Relaxed structures: CaMo2Ge2C

One point defect at a time was put into CaMo2Ge2C: Mo vacancy; Ca-on-Mo antisite. The perfect cell has 24 atoms. Its lattice was held, and the atoms relaxed.

CaMo2Ge2C (P4/mmm), relaxed in r2SCAN:
{"group": "P4/mmm", "cell": {"a": 4.196, "c": 5.655}, "sites": [["C", "1b", 0, 0, 0.5], ["Ca", "1a", 0, 0, 0], ["Ge", "2h", 0.5, 0.5, 0.2176], ["Mo", "2e", 0, 0.5, 0.5]]}

CaMo2Ge2C (P4/mmm), relaxed in PBEsol:
{"group": "P4/mmm", "cell": {"a": 4.172, "c": 5.614}, "sites": [["C", "1b", 0, 0, 0.5], ["Ca", "1a", 0, 0, 0], ["Ge", "2h", 0.5, 0.5, 0.2181], ["Mo", "2e", 0, 0.5, 0.5]]}

A neutral Mo vacancy in CaMo2Ge2C (P4/mmm), 24-atom cell, relaxed in r2SCAN:
{"group": "Immm", "cell": {"a": 8.393, "b": 8.393, "c": 11.31}, "sites": [["C", "4e", 0.2479, 0, 0], ["C", "4f", 0.2488, 0.5, 0], ["Ca", "8m", 0.2487, 0.5, 0.2531], ["Ge", "8l", 0, 0.2387, 0.1366], ["Ge", "8l", 0, 0.2483, 0.3576], ["Mo", "2b", 0, 0.5, 0.5], ["Mo", "2c", 0, 0, 0.5], ["Mo", "2d", 0, 0.5, 0], ["Mo", "8n", 0.2483, 0.2533, 0.5]]}

A neutral Mo vacancy in CaMo2Ge2C (P4/mmm), 24-atom cell, relaxed in PBEsol:
{"group": "Immm", "cell": {"a": 8.344, "b": 8.344, "c": 11.227}, "sites": [["C", "4e", 0.247, 0, 0], ["C", "4f", 0.2487, 0.5, 0], ["Ca", "8m", 0.2468, 0.5, 0.2512], ["Ge", "8l", 0, 0.2319, 0.1341], ["Ge", "8l", 0, 0.2479, 0.3567], ["Mo", "2b", 0, 0.5, 0.5], ["Mo", "2c", 0, 0, 0.5], ["Mo", "2d", 0, 0.5, 0], ["Mo", "8n", 0.2473, 0.2527, 0.5]]}

A neutral Ca-on-Mo antisite in CaMo2Ge2C (P4/mmm), 24-atom cell, relaxed in r2SCAN:
{"group": "Imm2", "cell": {"a": 8.393, "b": 8.393, "c": 11.31}, "sites": [["C", "4c", 0.238, 0.5, 0.9984], ["C", "4c", 0.2499, 0.5, 0.4972], ["Ca", "2a", 0, 0, 0.5041], ["Ca", "4c", 0.2474, 0.5, 0.2509], ["Ca", "4c", 0.2475, 0.5, 0.7554], ["Ge", "4d", 0, 0.2482, 0.1442], ["Ge", "4d", 0, 0.2511, 0.8608], ["Ge", "4d", 0, 0.2591, 0.3573], ["Ge", "4d", 0, 0.2613, 0.6478], ["Mo", "2a", 0, 0, 0.001], ["Mo", "2b", 0, 0.5, 0.0057], ["Mo", "2b", 0, 0.5, 0.5013], ["Mo", "8e", 0.2427, 0.2483, 0.0024]]}

A neutral Ca-on-Mo antisite in CaMo2Ge2C (P4/mmm), 24-atom cell, relaxed in PBEsol:
{"group": "Imm2", "cell": {"a": 8.344, "b": 8.344, "c": 11.227}, "sites": [["C", "4c", 0.2377, 0.5, 0.9932], ["C", "4c", 0.25, 0, 0.9917], ["Ca", "2a", 0, 0, 0.5074], ["Ca", "4c", 0.2471, 0.5, 0.2529], ["Ca", "4c", 0.2474, 0.5, 0.7558], ["Ge", "4d", 0, 0.2455, 0.1447], ["Ge", "4d", 0, 0.2532, 0.862], ["Ge", "4d", 0, 0.2575, 0.3592], ["Ge", "4d", 0, 0.2628, 0.6478], ["Mo", "2a", 0, 0, 0.9993], ["Mo", "2b", 0, 0.5, 0.0117], ["Mo", "2b", 0, 0.5, 0.5004], ["Mo", "8e", 0.2437, 0.2486, 0.0031]]}
